Relaxed structures: SnSe

A uniaxial stress strained SnSe along [111]. Positive strain is tensile. The atoms and the rest of the lattice relaxed, so that the only stress is the imposed one.

SnSe (Fm-3m), relaxed in optPBE-vdW (VASP):
{"group": "Fm-3m", "cell": {"a": 6.099}, "sites": [["Se", "4b", 0, 0, 0.5], ["Sn", "4a", 0, 0, 0]]}

SnSe (Fm-3m), -1.5% uniaxial strain along [111], relaxed in PBEsol (Quantum ESPRESSO):
{"group": "R-3m", "cell": {"a": 4.223, "c": 10.135}, "sites": [["Se", "3b", 0, 0, 0.5], ["Sn", "3a", 0, 0, 0]]}

SnSe (Fm-3m), -1.5% uniaxial strain along [111], relaxed in LDA (VASP):
{"group": "R-3m", "cell": {"a": 4.194, "c": 10.065}, "sites": [["Se", "3b", 0, 0, 0.5], ["Sn", "3a", 0, 0, 0]]}

SnSe (Fm-3m), -1.5% uniaxial strain along [111], relaxed in optPBE-vdW (VASP):
{"group": "R-3m", "cell": {"a": 4.335, "c": 10.406}, "sites": [["Se", "3b", 0, 0, 0.5], ["Sn", "3a", 0, 0, 0]]}

SnSe (Fm-3m), -1.5% uniaxial strain along [111], relaxed in r2SCAN (our DFT code):
{"group": "R-3m", "cell": {"a": 4.275, "c": 10.262}, "sites": [["Se", "3b", 0, 0, 0.5], ["Sn", "3a", 0, 0, 0]]}

SnSe (Fm-3m), -1.5% uniaxial strain along [111], relaxed in HSE06 (our DFT code):
{"group": "R-3m", "cell": {"a": 4.266, "c": 10.24}, "sites": [["Se", "3b", 0, 0, 0.5], ["Sn", "3a", 0, 0, 0]]}

SnSe (Fm-3m), -3% uniaxial strain along [111], relaxed in PBEsol (Quantum ESPRESSO):
{"group": "R-3m", "cell": {"a": 4.246, "c": 9.981}, "sites": [["Se", "3b", 0, 0, 0.5], ["Sn", "3a", 0, 0, 0]]}

SnSe (Fm-3m), -3% uniaxial strain along [111], relaxed in LDA (VASP):
{"group": "R-3m", "cell": {"a": 4.217, "c": 9.912}, "sites": [["Se", "3b", 0, 0, 0.5], ["Sn", "3a", 0, 0, 0]]}

SnSe (Fm-3m), -3% uniaxial strain along [111], relaxed in optPBE-vdW (VASP):
{"group": "R-3m", "cell": {"a": 4.357, "c": 10.247}, "sites": [["Se", "3b", 0, 0, 0.5], ["Sn", "3a", 0, 0, 0]]}

SnSe (Fm-3m), -3% uniaxial strain along [111], relaxed in r2SCAN (our DFT code):
{"group": "R-3m", "cell": {"a": 4.298, "c": 10.105}, "sites": [["Se", "3b", 0, 0, 0.5], ["Sn", "3a", 0, 0, 0]]}

SnSe (Fm-3m), -3% uniaxial strain along [111], relaxed in HSE06 (our DFT code):
{"group": "R-3m", "cell": {"a": 4.289, "c": 10.084}, "sites": [["Se", "3b", 0, 0, 0.5], ["Sn", "3a", 0, 0, 0]]}

SnSe (Fm-3m), -4.5% uniaxial strain along [111], relaxed in PBEsol (Quantum ESPRESSO):
{"group": "R-3m", "cell": {"a": 4.269, "c": 9.826}, "sites": [["Se", "3b", 0, 0, 0.5], ["Sn", "3a", 0, 0, 0]]}

SnSe (Fm-3m), -4.5% uniaxial strain along [111], relaxed in LDA (VASP):
{"group": "R-3m", "cell": {"a": 4.241, "c": 9.759}, "sites": [["Se", "3b", 0, 0, 0.5], ["Sn", "3a", 0, 0, 0]]}

SnSe (Fm-3m), -4.5% uniaxial strain along [111], relaxed in optPBE-vdW (VASP):
{"group": "R-3m", "cell": {"a": 4.382, "c": 10.089}, "sites": [["Se", "3b", 0, 0, 0.5], ["Sn", "3a", 0, 0, 0]]}

SnSe (Fm-3m), -4.5% uniaxial strain along [111], relaxed in r2SCAN (our DFT code):
{"group": "R-3m", "cell": {"a": 4.321, "c": 9.949}, "sites": [["Se", "3b", 0, 0, 0.5], ["Sn", "3a", 0, 0, 0]]}

SnSe (Fm-3m), -4.5% uniaxial strain along [111], relaxed in HSE06 (our DFT code):
{"group": "R-3m", "cell": {"a": 4.312, "c": 9.928}, "sites": [["Se", "3b", 0, 0, 0.5], ["Sn", "3a", 0, 0, 0]]}

SnSe (Fm-3m), -4.5% uniaxial strain along [111], other dimensions held, relaxed in PBEsol (Quantum ESPRESSO):
{"group": "R-3m", "cell": {"a": 4.201, "c": 9.826}, "sites": [["Se", "3b", 0, 0, 0.5], ["Sn", "3a", 0, 0, 0]]}

SnSe (Fm-3m), -4.5% uniaxial strain along [111], other dimensions held, relaxed in LDA (VASP):
{"group": "R-3m", "cell": {"a": 4.172, "c": 9.759}, "sites": [["Se", "3b", 0, 0, 0.5], ["Sn", "3a", 0, 0, 0]]}

SnSe (Fm-3m), -4.5% uniaxial strain along [111], other dimensions held, relaxed in optPBE-vdW (VASP):
{"group": "R-3m", "cell": {"a": 4.313, "c": 10.089}, "sites": [["Se", "3b", 0, 0, 0.5], ["Sn", "3a", 0, 0, 0]]}

SnSe (Fm-3m), -4.5% uniaxial strain along [111], other dimensions held, relaxed in r2SCAN (our DFT code):
{"group": "R-3m", "cell": {"a": 4.253, "c": 9.949}, "sites": [["Se", "3b", 0, 0, 0.5], ["Sn", "3a", 0, 0, 0]]}

SnSe (Fm-3m), -4.5% uniaxial strain along [111], other dimensions held, relaxed in HSE06 (our DFT code):
{"group": "R-3m", "cell": {"a": 4.244, "c": 9.928}, "sites": [["Se", "3b", 0, 0, 0.5], ["Sn", "3a", 0, 0, 0]]}
